Relaxed structures: Ga5BAs6

One point defect at a time was put into Ga5BAs6: Ga vacancy (site 1 of 3); Ga vacancy (site 3 of 3); B-on-As antisite (site 1 of 4). The perfect cell has 24 atoms. Its lattice was held, and the atoms relaxed.

A neutral Ga vacancy (site 1 of 3) in Ga5BAs6 (Pmm2), 24-atom cell, relaxed in PBEsol (GPAW):
23
Lattice="3.9037 0 5.5445 -3.9037 0 5.5445 0 -11.7838 0" pbc="T T T"
Ga 0 -7.62 0.035
As 0 -9.73 1.287
As 0 -2.023 1.327
As 0 -5.821 1.731
B -1.924 -5.795 2.879
B 1.924 -5.795 2.879
As -1.965 -7.545 4.054
As 1.965 -7.545 4.054
As -1.948 -0.045 4.057
As 1.948 -0.045 4.057
As -1.771 -4.176 4.19
As 1.771 -4.176 4.19
Ga 0 -7.512 5.574
Ga 0 -0.207 5.562
As 0 -2.559 6.739
As 0 -9.751 6.804
As 0 -5.585 7.262
Ga -1.949 -9.697 8.302
Ga 1.949 -9.697 8.302
Ga -1.897 -2.167 8.281
Ga 1.897 -2.167 8.281
Ga 0 -4.059 11.056
Ga 0 -0.007 11.05

A neutral Ga vacancy (site 3 of 3) in Ga5BAs6 (Pmm2), 24-atom cell, relaxed in PBEsol (GPAW):
{"group": "Amm2", "cell": {"a": 11.784, "b": 7.807, "c": 11.089}, "sites": [["As", "2b", 0.5, 0, 0.1535], ["As", "2b", 0.5, 0, 0.6544], ["As", "4c", 0.1483, 0, 0.106], ["As", "4c", 0.1699, 0, 0.6187], ["As", "4d", 0, 0.2178, 0.8859], ["As", "8f", 0.3533, 0.2498, 0.3657], ["B", "4e", 0.5, 0.2492, 0.7572], ["Ga", "2a", 0, 0, 0.4889], ["Ga", "4c", 0.3382, 0, 0.0043], ["Ga", "4c", 0.3463, 0, 0.5021], ["Ga", "8f", 0.1672, 0.2451, 0.2488]]}

A neutral B-on-As antisite (site 1 of 4) in Ga5BAs6 (Pmm2), 24-atom cell, relaxed in PBEsol (GPAW) (doubtful: the result may have an error that comes from the set-up or the analysis):
24
Lattice="3.9037 0 5.5445 -3.9037 0 5.5445 0 -11.7838 0" pbc="T T T"
Ga -0.011 -7.608 0.048
As -0.003 -9.732 1.309
As 0.036 -2.116 1.308
As -0.034 -5.785 1.73
Ga -1.952 -9.682 2.788
Ga 1.952 -9.707 2.791
B -1.952 -5.837 2.836
Ga 1.952 -2.421 2.906
B 1.952 -5.673 2.978
B 1.952 -4.303 3.993
As 1.952 -0.11 4.043
As -1.952 -7.543 4.091
As 1.952 -7.52 4.062
As -1.952 -4.185 4.14
As -1.952 -0.009 4.091
Ga 0.282 -4.093 5.375
Ga 3.622 -4.093 5.375
Ga 0.015 -0.033 5.54
Ga 3.889 -0.033 5.54
Ga 0.011 -7.608 5.593
As 0.003 -9.732 6.854
As -0.036 -2.116 6.853
As 0.034 -5.785 7.275
Ga 1.952 -2.112 8.283
